Relaxed structures: HgZnS2

In HgZnS2, every Zn atom was replaced by Mg or Cd. Each began in the structure of HgZnS2, and the atoms and the lattice relaxed within its symmetry.

HgCdS2 (Cm), relaxed in PBE:
{"group": "Cm", "cell": {"a": 15.569, "b": 4.221, "c": 10.022, "beta": 105.34}, "sites": [["Cd", "2a", 0.2223, 0, 0.4449], ["Cd", "2a", 0.3887, 0.5, 0.778], ["Cd", "2a", 0.4435, 0.5, 0.3889], ["Hg", "2a", 0.0549, 0.5, 0.1123], ["Hg", "2a", 0.111, 0.5, 0.7205], ["Hg", "2a", 0.2782, 0, 0.0565], ["S", "2a", 0.0128, 0, 0.6516], ["S", "2a", 0.0697, 0, 0.2668], ["S", "2a", 0.1806, 0.5, 0.9856], ["S", "2a", 0.2375, 0.5, 0.5956], ["S", "2a", 0.348, 0, 0.3215], ["S", "2a", 0.4029, 0, 0.9279]]}

HgCdS2 (Cm), held on the lattice of HgZnS2, relaxed in PBE:
{"group": "Cm", "cell": {"a": 14.939, "b": 4.011, "c": 9.696, "beta": 105.63}, "sites": [["Cd", "2a", 0.2317, 0, 0.4622], ["Cd", "2a", 0.3988, 0.5, 0.7999], ["Cd", "2a", 0.4309, 0.5, 0.3707], ["Hg", "2a", 0.075, 0.5, 0.1384], ["Hg", "2a", 0.1011, 0.5, 0.6937], ["Hg", "2a", 0.2716, 0, 0.0275], ["S", "2a", 0.0003, 0, 0.6356], ["S", "2a", 0.0744, 0, 0.2889], ["S", "2a", 0.1701, 0.5, 0.966], ["S", "2a", 0.2457, 0.5, 0.6156], ["S", "2a", 0.3341, 0, 0.3004], ["S", "2a", 0.4162, 0, 0.9511]]}
